Relaxed structures: SrPdRuGe2

Films of SrPdRuGe2 with (100) faces were cut to different thicknesses. Each has the bulk's composition, and bare surfaces. The in-plane lattice was held at the bulk's, and all atoms relaxed.

SrPdRuGe2 (I-4m2), relaxed in PBEsol:
{"group": "I-4m2", "cell": {"a": 4.178, "c": 10.791}, "sites": [["Ge", "4e", 0, 0, 0.3709], ["Pd", "2d", 0, 0.5, 0.75], ["Ru", "2c", 0, 0.5, 0.25], ["Sr", "2a", 0, 0, 0]]}

The (100) surface of SrPdRuGe2 (I-4m2), 4.2 Å film, relaxed in r2SCAN:
10
Lattice="4.2047 0 0 0 10.9705 0 0 0 15.0891" pbc="T T F"
Ge 2.102 9.506 6.107
Pd 0 8.374 6.315
Ge 2.102 1.61 6.538
Sr 2.102 5.299 6.635
Ru 0 2.637 7.01
Ru 2.102 8.123 8.079
Sr 0 10.784 8.454
Ge 0 7.095 8.551
Pd 2.102 2.888 8.774
Ge 0 4.02 8.982

The (100) surface of SrPdRuGe2 (I-4m2), 4.2 Å film, relaxed in PBEsol:
10
Lattice="4.1782 0 0 0 10.791 0 0 0 15.0891" pbc="T T F"
Ge 2.089 9.461 6.174
Pd 0 8.277 6.364
Ge 2.089 1.488 6.533
Sr 2.089 5.198 6.571
Ru 0 2.553 7.011
Ru 2.089 7.948 8.078
Sr 0 10.594 8.518
Ge 0 6.883 8.556
Pd 2.089 2.882 8.725
Ge 0 4.066 8.915

The (100) surface of SrPdRuGe2 (I-4m2), 6.3 Å film, relaxed in r2SCAN:
15
Lattice="4.2047 0 0 0 10.9705 0 0 0 17.1782" pbc="T T F"
Ge 2.102 1.679 6.268
Sr 2.102 5.376 6.34
Ge 2.102 9.406 6.523
Ru 0 2.696 6.703
Pd 0 8.266 6.701
Sr 0 0.107 8.589
Pd 2.102 2.862 8.589
Ge 0 4.162 8.589
Ge 0 6.736 8.589
Ru 2.102 8.079 8.589
Ru 0 2.696 10.475
Pd 0 8.266 10.477
Ge 2.102 9.406 10.655
Sr 2.102 5.376 10.838
Ge 2.102 1.679 10.91

The (100) surface of SrPdRuGe2 (I-4m2), 6.3 Å film, relaxed in PBEsol:
15
Lattice="4.1782 0 0 0 10.791 0 0 0 17.1782" pbc="T T F"
Ge 2.089 1.519 6.307
Sr 2.089 5.279 6.378
Ge 2.089 9.377 6.527
Ru 0 2.63 6.664
Pd 0 8.191 6.709
Sr 0 0.111 8.589
Pd 2.089 2.738 8.589
Ge 0 4.043 8.589
Ge 0 6.646 8.589
Ru 2.089 8.007 8.589
Ru 0 2.63 10.514
Pd 0 8.191 10.469
Ge 2.089 9.377 10.651
Sr 2.089 5.279 10.8
Ge 2.089 1.519 10.872

The (100) surface of SrPdRuGe2 (I-4m2), 8.4 Å film, relaxed in r2SCAN:
20
Lattice="4.2047 0 0 0 10.9705 0 0 0 19.2673" pbc="T T F"
Ge 2.102 2.219 6.053
Sr 2.102 5.456 6.321
Ge 2.102 8.955 6.375
Pd 0 7.924 6.732
Ru 0 2.87 6.822
Sr 0 0.041 8.014
Pd 2.102 2.927 8.647
Ru 2.102 8.03 8.646
Ge 0 4.197 8.85
Ge 0 6.747 8.847
Ge 2.102 1.262 10.42
Ge 2.102 9.682 10.417
Ru 0 2.545 10.621
Pd 0 8.412 10.621
Sr 2.102 5.526 11.254
Ru 2.102 8.356 12.445
Pd 2.102 2.438 12.535
Ge 0 3.47 12.892
Sr 0 10.941 12.946
Ge 0 7.704 13.215

The (100) surface of SrPdRuGe2 (I-4m2), 8.4 Å film, relaxed in PBEsol:
20
Lattice="4.1782 0 0 0 10.791 0 0 0 19.2673" pbc="T T F"
Ge 2.089 2.039 6.105
Sr 2.089 5.338 6.348
Ge 2.089 8.927 6.361
Pd 0 7.864 6.702
Ru 0 2.802 6.828
Sr 0 0.043 8.104
Ru 2.089 7.928 8.615
Pd 2.089 2.845 8.652
Ge 0 4.125 8.841
Ge 0 6.649 8.785
Ge 2.089 9.52 10.426
Ge 2.089 1.253 10.482
Pd 0 8.24 10.615
Ru 0 2.532 10.652
Sr 2.089 5.439 11.163
Ru 2.089 8.197 12.44
Pd 2.089 2.468 12.565
Ge 0 3.531 12.906
Sr 0 10.734 12.919
Ge 0 7.435 13.163
